Relaxed structures: TiSnS3Te

In TiSnS3Te, one Te atom in 4 was replaced by As or Sb. All runs used one cell of 24 atoms, in which the atoms and the lattice relaxed.

As substituting for Te in TiSnS3Te (P3m1), 1 in 4, relaxed in PBE+D3(BJ) (GPAW):
{"group": "P3m1", "cell": {"a": 7.155, "c": 11.932}, "sites": [["As", "1a", 0, 0, 0.5096], ["S", "1a", 0, 0, 0.9888], ["S", "1b", "1/3", "2/3", 0.749], ["S", "1c", "2/3", "1/3", 0.2414], ["S", "3d", 0.0014, 0.5007, 0.9895], ["S", "3d", 0.1656, 0.3312, 0.2425], ["S", "3d", 0.3373, 0.1687, 0.7555], ["Sn", "1b", "1/3", "2/3", 0.1172], ["Sn", "3d", 0.3333, 0.1666, 0.115], ["Te", "3d", 0.0004, 0.5002, 0.493], ["Ti", "1c", "2/3", "1/3", 0.6523], ["Ti", "3d", 0.1615, 0.3231, 0.6517]]}

Sb substituting for Te in TiSnS3Te (P3m1), 1 in 4, relaxed in PBE+D3(BJ) (GPAW):
{"group": "P3m1", "cell": {"a": 7.178, "c": 11.969}, "sites": [["S", "1a", 0, 0, 0.9901], ["S", "1b", "1/3", "2/3", 0.7562], ["S", "1c", "2/3", "1/3", 0.2413], ["S", "3d", 0.167, 0.334, 0.2412], ["S", "3d", 0.3334, 0.1667, 0.7544], ["S", "3d", 0.5008, 0.0015, 0.9896], ["Sb", "1a", 0, 0, 0.4876], ["Sn", "1b", "1/3", "2/3", 0.1142], ["Sn", "3d", 0.3334, 0.1667, 0.1155], ["Te", "3d", 0.5007, 0.0013, 0.496], ["Ti", "1c", "2/3", "1/3", 0.6542], ["Ti", "3d", 0.1673, 0.3346, 0.6553]]}
